Relaxed structures: Ga8P3As5

One point defect at a time was put into Ga8P3As5: P vacancy (site 2 of 3); O interstitial. The perfect cell has 48 atoms. Its lattice was held, and the atoms relaxed.

Ga8P3As5 (R3m), relaxed in r2SCAN:
{"group": "R3m", "cell": {"a": 3.95, "c": 77.397}, "sites": [["As", "3a", 0, 0, 0.0929], ["As", "3a", 0, 0, 0.2182], ["As", "3a", 0, 0, 0.4688], ["As", "3a", 0, 0, 0.5941], ["As", "3a", 0, 0, 0.9699], ["Ga", "3a", 0, 0, 0.0016], ["Ga", "3a", 0, 0, 0.1246], ["Ga", "3a", 0, 0, 0.2498], ["Ga", "3a", 0, 0, 0.3752], ["Ga", "3a", 0, 0, 0.5005], ["Ga", "3a", 0, 0, 0.6257], ["Ga", "3a", 0, 0, 0.7487], ["Ga", "3a", 0, 0, 0.874], ["P", "3a", 0, 0, 0.3446], ["P", "3a", 0, 0, 0.7182], ["P", "3a", 0, 0, 0.8435]]}

A neutral P vacancy (site 2 of 3) in Ga8P3As5 (R3m), 48-atom cell, relaxed in r2SCAN:
47
Lattice="0 -6.8409 0 -5.9244 3.4205 0 1.9748 -1.1402 -25.7991" pbc="T T T"
As 0.048 -4.573 -23.565
As -1.94 -1.175 -23.565
As -3.907 2.256 -23.519
Ga -3.914 -2.293 -22.681
Ga 0.029 -2.305 -22.681
Ga -1.925 1.111 -22.697
As -3.937 -2.287 -20.215
As 0.012 -2.288 -20.215
As -1.955 1.129 -20.225
Ga -1.965 -3.43 -19.356
Ga -3.936 -0.004 -19.356
Ga 0.013 -0.007 -19.351
As -1.989 -3.416 -16.889
As -3.961 0.01 -16.889
As -0.01 0.006 -16.887
Ga -0.014 -4.552 -16.027
Ga -1.99 -1.132 -16.027
Ga -3.966 2.29 -16.012
P -0.034 -4.542 -13.651
P -2.008 -1.119 -13.651
P -3.988 2.303 -13.63
Ga -0.046 -2.267 -12.87
Ga -3.984 -2.247 -12.87
Ga -2.011 1.161 -12.875
As -0.087 -2.268 -10.398
As -4.004 -2.212 -10.398
As -2.022 1.167 -10.405
Ga -0.028 0.016 -9.578
Ga -2.083 -3.409 -9.513
Ga -4.013 0.088 -9.513
As -0.046 0.026 -7.123
As -2.184 -3.413 -7.035
As -4.061 0.178 -7.035
Ga -0.116 -4.509 -6.39
Ga -2.077 -1.066 -6.39
Ga -4.174 2.41 -5.747
P 0.062 -4.555 -4.048
P -1.948 -1.197 -4.048
Ga -3.915 -2.473 -3.502
Ga 0.184 -2.214 -3.502
Ga -1.559 0.9 -3.14
P -3.889 -2.367 -1.062
P -5.819 1.131 -1.062
P -1.913 1.105 -0.879
Ga -1.89 -3.409 -0.25
Ga -3.917 -0.079 -0.25
Ga -5.813 3.356 -0.176

A neutral P vacancy (site 2 of 3) in Ga8P3As5 (R3m), 48-atom cell, relaxed in PBEsol:
47
Lattice="0 -6.8292 0 -5.9143 3.4146 0 1.9714 -1.1382 -25.7513" pbc="T T T"
As 0.048 -4.563 -23.537
As -1.938 -1.175 -23.537
As -3.902 2.253 -23.488
Ga -1.921 1.109 -22.668
Ga -3.908 -2.288 -22.646
Ga 0.028 -2.301 -22.646
As -3.93 -2.283 -20.183
As 0.012 -2.284 -20.183
As -1.951 1.126 -20.196
Ga -1.962 -3.426 -19.322
Ga -3.929 -0.003 -19.322
Ga 0.013 -0.007 -19.316
As -1.986 -3.411 -16.857
As -3.953 0.011 -16.857
As -0.009 0.005 -16.854
Ga -0.014 -4.544 -15.992
Ga -1.986 -1.131 -15.992
Ga -3.958 2.285 -15.974
P -0.033 -4.535 -13.62
P -2.003 -1.118 -13.62
P -3.981 2.298 -13.594
Ga -0.045 -2.265 -12.841
Ga -3.975 -2.243 -12.841
Ga -2.005 1.157 -12.847
As -0.089 -2.268 -10.371
As -3.995 -2.203 -10.371
As -2.013 1.162 -10.378
Ga -2.083 -3.408 -9.482
Ga -0.02 0.012 -9.548
Ga -4.004 0.093 -9.482
As -0.031 0.018 -7.094
As -2.202 -3.415 -7.007
As -4.058 0.2 -7.007
Ga -0.122 -4.498 -6.377
Ga -2.08 -1.06 -6.377
Ga -4.172 2.409 -5.669
P 0.073 -4.545 -4.041
P -1.942 -1.205 -4.041
Ga -3.909 -2.491 -3.51
Ga 0.203 -2.199 -3.51
Ga -1.574 0.908 -3.151
P -3.883 -2.365 -1.079
P -5.808 1.131 -1.079
P -1.913 1.105 -0.881
Ga -1.886 -3.4 -0.267
Ga -3.913 -0.082 -0.267
Ga -5.805 3.351 -0.193

A neutral O interstitial in Ga8P3As5 (R3m), 48-atom cell, relaxed in r2SCAN:
49
Lattice="0 -6.8409 0 -5.9244 3.4205 0 1.9748 -1.1402 -25.7991" pbc="T T T"
As -3.955 -4.556 -23.476
As -0.004 -4.556 -23.473
As -1.98 -1.135 -23.476
Ga -1.983 -5.694 -22.638
Ga -3.957 -2.274 -22.641
Ga -0.009 -2.273 -22.638
As -2.013 -5.677 -20.192
As -3.987 -2.257 -20.195
As -0.038 -2.256 -20.192
Ga -0.04 -6.813 -19.357
Ga -2.017 -3.394 -19.359
Ga -3.991 0.024 -19.357
As -0.067 -6.795 -16.911
As -2.045 -3.378 -16.912
As -4.021 0.039 -16.911
Ga -0.074 -4.516 -16.062
Ga -2.046 -1.095 -16.08
Ga -4.022 2.323 -16.08
P -0.409 -4.322 -13.734
P -2.074 -1.013 -13.724
P -4.107 2.305 -13.724
Ga -0.174 -2.101 -12.953
Ga -2.215 1.205 -12.953
O 0.671 -4.946 -12.766
Ga -3.671 -2.439 -12.75
As -1.87 -5.74 -10.509
As 0.088 -2.348 -10.509
As -3.759 -2.388 -10.338
Ga -3.832 -0.052 -9.668
Ga 0.105 -0.072 -9.668
Ga -1.81 -3.513 -9.54
As 0.071 -6.881 -7.207
As -3.877 -0.038 -7.207
As -1.873 -3.477 -7.122
Ga 0.098 -4.615 -6.322
Ga -1.902 -1.171 -6.349
Ga -3.885 2.236 -6.349
P 0.064 -4.595 -3.968
P -1.923 -1.166 -3.986
P -3.899 2.251 -3.986
Ga -1.925 -5.728 -3.237
Ga -3.893 -2.311 -3.228
Ga 0.05 -2.306 -3.237
P -1.947 -5.714 -0.871
P -3.919 -2.296 -0.865
P 0.027 -2.294 -0.871
Ga -5.9 -3.433 -0.128
Ga -1.949 -3.433 -0.124
Ga -3.925 -0.011 -0.128

A neutral O interstitial in Ga8P3As5 (R3m), 48-atom cell, relaxed in PBEsol:
49
Lattice="0 -6.8292 0 -5.9143 3.4146 0 1.9714 -1.1382 -25.7513" pbc="T T T"
As -3.944 -4.551 -23.439
As 0.001 -4.551 -23.435
As -1.972 -1.135 -23.439
Ga -1.976 -5.686 -22.6
Ga -3.945 -2.273 -22.601
Ga -0.005 -2.272 -22.6
As -2.008 -5.668 -20.157
As -3.976 -2.255 -20.159
As -0.036 -2.253 -20.157
Ga -0.038 -6.802 -19.323
Ga -2.009 -3.391 -19.317
Ga -3.983 0.022 -19.323
As -0.062 -6.786 -16.882
As -2.031 -3.378 -16.871
As -4.009 0.035 -16.882
Ga -2.037 -1.095 -16.052
Ga -4.011 2.315 -16.052
Ga -0.06 -4.516 -16.018
P -0.417 -4.31 -13.696
P -2.087 -1 -13.704
P -4.118 2.31 -13.704
Ga -0.192 -2.087 -12.931
Ga -2.229 1.213 -12.931
O 0.648 -4.925 -12.688
Ga -3.673 -2.43 -12.728
As -1.865 -5.729 -10.494
As 0.088 -2.346 -10.494
As -3.748 -2.386 -10.315
Ga -3.823 -0.051 -9.654
Ga 0.106 -0.074 -9.654
Ga -1.801 -3.511 -9.516
As 0.069 -6.868 -7.197
As -3.873 -0.037 -7.197
As -1.87 -3.471 -7.102
Ga 0.101 -4.609 -6.306
Ga -1.9 -1.166 -6.336
Ga -3.881 2.232 -6.336
P 0.065 -4.588 -3.958
P -1.919 -1.164 -3.978
P -3.892 2.247 -3.978
Ga -1.922 -5.718 -3.234
Ga -3.885 -2.308 -3.224
Ga 0.05 -2.303 -3.234
P -1.943 -5.705 -0.873
P -3.91 -2.293 -0.865
P 0.028 -2.291 -0.873
Ga -5.889 -3.428 -0.135
Ga -1.943 -3.429 -0.13
Ga -3.917 -0.012 -0.135
